Relaxed structures: InGaSbAs

One point defect at a time was put into InGaSbAs: As-on-Ga antisite; In vacancy. The perfect cell has 36 atoms. Its lattice was held, and the atoms relaxed.

A neutral As-on-Ga antisite in InGaSbAs (P3m1), 36-atom cell, spin-polarized, relaxed in PBE (VASP):
{"group": "R3m", "cell": {"a": 13.117, "c": 21.615}, "sites": [["As", "3a", 0, 0, 0.1162], ["As", "3a", 0, 0, 0.2374], ["As", "3a", 0, 0, 0.5648], ["As", "3a", 0, 0, 0.8988], ["As", "18c", 0.0008, 0.3335, 0.2318], ["Ga", "3a", 0, 0, 0.4488], ["Ga", "3a", 0, 0, 0.783], ["Ga", "18c", 0.0009, 0.3352, 0.1162], ["In", "9b", 0.2209, 0.4418, 0.9406], ["In", "9b", 0.2215, 0.1107, 0.6073], ["In", "9b", 0.2218, 0.4436, 0.6056], ["Sb", "9b", 0.2178, 0.4356, 0.7384], ["Sb", "9b", 0.2218, 0.1109, 0.7402], ["Sb", "9b", 0.2221, 0.1111, 0.4067]]}

A neutral In vacancy in InGaSbAs (P3m1), 36-atom cell, relaxed in PBE (VASP):
{"group": "R3m", "cell": {"a": 13.117, "c": 21.615}, "sites": [["As", "9b", 0.0985, 0.197, 0.1242], ["As", "9b", 0.1098, 0.5549, 0.4549], ["As", "9b", 0.1108, 0.5554, 0.1202], ["Ga", "9b", 0.1046, 0.2092, 0.3383], ["Ga", "9b", 0.1087, 0.5543, 0.6775], ["Ga", "9b", 0.1099, 0.555, 0.3397], ["In", "3a", 0, 0, 0.495], ["In", "3a", 0, 0, 0.8303], ["In", "18c", 0.0043, 0.3433, 0.8269], ["Sb", "3a", 0, 0, 0.278], ["Sb", "3a", 0, 0, 0.6285], ["Sb", "3a", 0, 0, 0.9633], ["Sb", "18c", 0.0006, 0.3318, 0.2949]]}
